Relaxed structures: Ga7P2As5

In Ga7P2As5, one As atom in 10 (site 3 of 3) was replaced by Sb, Te or Bi. All runs used one cell of 28 atoms, in which the atoms and the lattice relaxed.

Ga7P2As5 (I-4m2), relaxed in r2SCAN:
{"group": "I-4m2", "cell": {"a": 3.963, "c": 39.224}, "sites": [["As", "2c", 0, 0.5, 0.25], ["As", "4f", 0, 0.5, 0.1043], ["As", "4f", 0, 0.5, 0.6771], ["Ga", "2a", 0, 0, 0], ["Ga", "4e", 0, 0, 0.1407], ["Ga", "4e", 0, 0, 0.2864], ["Ga", "4e", 0, 0, 0.4321], ["P", "4f", 0, 0.5, 0.5339]]}

Ga7P2As5 (I-4m2), relaxed in PBEsol:
{"group": "I-4m2", "cell": {"a": 3.957, "c": 39.152}, "sites": [["As", "2d", 0, 0.5, 0.75], ["As", "4f", 0, 0.5, 0.177], ["As", "4f", 0, 0.5, 0.6041], ["Ga", "2b", 0, 0, 0.5], ["Ga", "4e", 0, 0, 0.0677], ["Ga", "4e", 0, 0, 0.2135], ["Ga", "4e", 0, 0, 0.3594], ["P", "4f", 0, 0.5, 0.0339]]}

Ga7P2As5 (I-4m2), relaxed in r2SCAN+D3(BJ)-ATM:
{"group": "I-4m2", "cell": {"a": 3.949, "c": 39.079}, "sites": [["As", "2d", 0, 0.5, 0.75], ["As", "4f", 0, 0.5, 0.1771], ["As", "4f", 0, 0.5, 0.6043], ["Ga", "2b", 0, 0, 0.5], ["Ga", "4e", 0, 0, 0.0678], ["Ga", "4e", 0, 0, 0.2136], ["Ga", "4e", 0, 0, 0.3593], ["P", "4f", 0, 0.5, 0.0339]]}

Ga7P2As5 (I-4m2), relaxed in HISS:
{"group": "I-4m2", "cell": {"a": 3.944, "c": 39.061}, "sites": [["As", "2c", 0, 0.5, 0.25], ["As", "4f", 0, 0.5, 0.1043], ["As", "4f", 0, 0.5, 0.6771], ["Ga", "2a", 0, 0, 0], ["Ga", "4e", 0, 0, 0.1407], ["Ga", "4e", 0, 0, 0.2864], ["Ga", "4e", 0, 0, 0.4321], ["P", "4f", 0, 0.5, 0.534]]}

Sb substituting for As (site 3 of 3) in Ga7P2As5 (I-4m2), 1 in 10, relaxed in r2SCAN:
{"group": "C222", "cell": {"a": 5.639, "b": 39.447, "c": 5.639}, "sites": [["As", "2a", 0, 0, 0], ["As", "4g", 0, 0.1463, 0], ["As", "4g", 0, 0.4252, 0], ["As", "4h", 0, 0.0748, 0.5], ["As", "4h", 0, 0.3526, 0.5], ["Ga", "4k", 0.25, 0.25, 0.7492], ["Ga", "8l", 0.2395, 0.0387, 0.2394], ["Ga", "8l", 0.2469, 0.3891, 0.7468], ["Ga", "8l", 0.2488, 0.1829, 0.2485], ["P", "4g", 0, 0.2835, 0], ["P", "4h", 0, 0.2164, 0.5], ["Sb", "2c", 0, 0.5, 0.5]]}

Sb substituting for As (site 3 of 3) in Ga7P2As5 (I-4m2), 1 in 10, relaxed in PBEsol:
{"group": "C222", "cell": {"a": 5.63, "b": 39.366, "c": 5.63}, "sites": [["As", "2a", 0, 0, 0], ["As", "4g", 0, 0.1464, 0], ["As", "4g", 0, 0.4252, 0], ["As", "4h", 0, 0.0748, 0.5], ["As", "4h", 0, 0.3524, 0.5], ["Ga", "4k", 0.25, 0.25, 0.7491], ["Ga", "8l", 0.2394, 0.0387, 0.2393], ["Ga", "8l", 0.2467, 0.389, 0.7465], ["Ga", "8l", 0.2487, 0.1831, 0.2483], ["P", "4g", 0, 0.2834, 0], ["P", "4h", 0, 0.2164, 0.5], ["Sb", "2c", 0, 0.5, 0.5]]}

Sb substituting for As (site 3 of 3) in Ga7P2As5 (I-4m2), 1 in 10, relaxed in r2SCAN+D3(BJ)-ATM:
{"group": "C222", "cell": {"a": 5.618, "b": 39.299, "c": 5.618}, "sites": [["As", "2a", 0, 0, 0], ["As", "4g", 0, 0.1463, 0], ["As", "4g", 0, 0.4252, 0], ["As", "4h", 0, 0.0748, 0.5], ["As", "4h", 0, 0.3526, 0.5], ["Ga", "4k", 0.25, 0.25, 0.7492], ["Ga", "8l", 0.2394, 0.0387, 0.2394], ["Ga", "8l", 0.2468, 0.3891, 0.7467], ["Ga", "8l", 0.2488, 0.1829, 0.2485], ["P", "4g", 0, 0.2835, 0], ["P", "4h", 0, 0.2164, 0.5], ["Sb", "2c", 0, 0.5, 0.5]]}

Sb substituting for As (site 3 of 3) in Ga7P2As5 (I-4m2), 1 in 10, relaxed in HISS:
{"group": "C222", "cell": {"a": 5.611, "b": 39.281, "c": 5.611}, "sites": [["As", "2a", 0, 0, 0], ["As", "4g", 0, 0.1463, 0], ["As", "4g", 0, 0.4253, 0], ["As", "4h", 0, 0.0747, 0.5], ["As", "4h", 0, 0.3527, 0.5], ["Ga", "4k", 0.25, 0.25, 0.7493], ["Ga", "8l", 0.2396, 0.0386, 0.2396], ["Ga", "8l", 0.247, 0.3892, 0.7469], ["Ga", "8l", 0.2489, 0.1828, 0.2486], ["P", "4g", 0, 0.2835, 0], ["P", "4h", 0, 0.2163, 0.5], ["Sb", "2c", 0, 0.5, 0.5]]}

Te substituting for As (site 3 of 3) in Ga7P2As5 (I-4m2), 1 in 10, relaxed in r2SCAN:
{"group": "C222", "cell": {"a": 5.648, "b": 39.609, "c": 5.658}, "sites": [["As", "2a", 0, 0, 0], ["As", "4g", 0, 0.1472, 0], ["As", "4g", 0, 0.4245, 0], ["As", "4h", 0, 0.0755, 0.5], ["As", "4h", 0, 0.3521, 0.5], ["Ga", "4k", 0.25, 0.25, 0.7495], ["Ga", "8l", 0.2313, 0.0407, 0.2312], ["Ga", "8l", 0.2478, 0.3879, 0.7478], ["Ga", "8l", 0.2492, 0.1838, 0.2489], ["P", "4g", 0, 0.2833, 0], ["P", "4h", 0, 0.2167, 0.5], ["Te", "2c", 0, 0.5, 0.5]]}

Te substituting for As (site 3 of 3) in Ga7P2As5 (I-4m2), 1 in 10, relaxed in PBEsol:
{"group": "C222", "cell": {"a": 5.636, "b": 39.52, "c": 5.647}, "sites": [["As", "2a", 0, 0, 0], ["As", "4g", 0, 0.1473, 0], ["As", "4g", 0, 0.4244, 0], ["As", "4h", 0, 0.0756, 0.5], ["As", "4h", 0, 0.3519, 0.5], ["Ga", "4k", 0.25, 0.25, 0.7494], ["Ga", "8l", 0.2315, 0.0406, 0.2314], ["Ga", "8l", 0.2478, 0.3878, 0.7477], ["Ga", "8l", 0.2491, 0.1839, 0.2487], ["P", "4g", 0, 0.2832, 0], ["P", "4h", 0, 0.2167, 0.5], ["Te", "2c", 0, 0.5, 0.5]]}

Te substituting for As (site 3 of 3) in Ga7P2As5 (I-4m2), 1 in 10, relaxed in r2SCAN+D3(BJ)-ATM:
{"group": "C222", "cell": {"a": 5.628, "b": 39.461, "c": 5.633}, "sites": [["As", "2c", 0, 0.5, 0.5], ["As", "4g", 0, 0.148, 0], ["As", "4g", 0, 0.4245, 0], ["As", "4h", 0, 0.0756, 0.5], ["As", "4h", 0, 0.3528, 0.5], ["Ga", "4k", 0.25, 0.25, 0.7505], ["Ga", "8l", 0.2313, 0.4593, 0.2689], ["Ga", "8l", 0.2479, 0.1121, 0.7522], ["Ga", "8l", 0.2492, 0.3162, 0.2511], ["P", "4g", 0, 0.2833, 0], ["P", "4h", 0, 0.2168, 0.5], ["Te", "2a", 0, 0, 0]]}

Bi substituting for As (site 3 of 3) in Ga7P2As5 (I-4m2), 1 in 10, relaxed in r2SCAN:
{"group": "C222", "cell": {"a": 5.652, "b": 39.551, "c": 5.652}, "sites": [["As", "2a", 0, 0, 0], ["As", "4g", 0, 0.1466, 0], ["As", "4g", 0, 0.4245, 0], ["As", "4h", 0, 0.0755, 0.5], ["As", "4h", 0, 0.3519, 0.5], ["Bi", "2c", 0, 0.5, 0.5], ["Ga", "4k", 0.25, 0.25, 0.7489], ["Ga", "8l", 0.2355, 0.0396, 0.2354], ["Ga", "8l", 0.2457, 0.3885, 0.7455], ["Ga", "8l", 0.2484, 0.1832, 0.248], ["P", "4g", 0, 0.2833, 0], ["P", "4h", 0, 0.2165, 0.5]]}

Bi substituting for As (site 3 of 3) in Ga7P2As5 (I-4m2), 1 in 10, relaxed in PBEsol:
{"group": "C222", "cell": {"a": 5.643, "b": 39.471, "c": 5.643}, "sites": [["As", "2a", 0, 0, 0], ["As", "4g", 0, 0.1467, 0], ["As", "4g", 0, 0.4244, 0], ["As", "4h", 0, 0.0756, 0.5], ["As", "4h", 0, 0.3517, 0.5], ["Bi", "2c", 0, 0.5, 0.5], ["Ga", "4k", 0.25, 0.25, 0.7487], ["Ga", "8l", 0.2352, 0.0396, 0.2351], ["Ga", "8l", 0.2453, 0.3884, 0.7451], ["Ga", "8l", 0.2481, 0.1834, 0.2476], ["P", "4g", 0, 0.2832, 0], ["P", "4h", 0, 0.2166, 0.5]]}

Bi substituting for As (site 3 of 3) in Ga7P2As5 (I-4m2), 1 in 10, relaxed in r2SCAN+D3(BJ)-ATM:
{"group": "C222", "cell": {"a": 5.631, "b": 39.401, "c": 5.631}, "sites": [["As", "2a", 0, 0, 0], ["As", "4g", 0, 0.1466, 0], ["As", "4g", 0, 0.4244, 0], ["As", "4h", 0, 0.0755, 0.5], ["As", "4h", 0, 0.3519, 0.5], ["Bi", "2c", 0, 0.5, 0.5], ["Ga", "4k", 0.25, 0.25, 0.7488], ["Ga", "8l", 0.2353, 0.0396, 0.2353], ["Ga", "8l", 0.2456, 0.3885, 0.7454], ["Ga", "8l", 0.2483, 0.1832, 0.2479], ["P", "4g", 0, 0.2833, 0], ["P", "4h", 0, 0.2165, 0.5]]}

Bi substituting for As (site 3 of 3) in Ga7P2As5 (I-4m2), 1 in 10, relaxed in HISS:
{"group": "C222", "cell": {"a": 5.622, "b": 39.377, "c": 5.622}, "sites": [["As", "2a", 0, 0, 0], ["As", "4g", 0, 0.1466, 0], ["As", "4g", 0, 0.4246, 0], ["As", "4h", 0, 0.0754, 0.5], ["As", "4h", 0, 0.3521, 0.5], ["Bi", "2c", 0, 0.5, 0.5], ["Ga", "4k", 0.25, 0.25, 0.749], ["Ga", "8l", 0.2358, 0.0395, 0.2358], ["Ga", "8l", 0.2459, 0.3886, 0.7458], ["Ga", "8l", 0.2485, 0.1831, 0.2481], ["P", "4g", 0, 0.2834, 0], ["P", "4h", 0, 0.2165, 0.5]]}
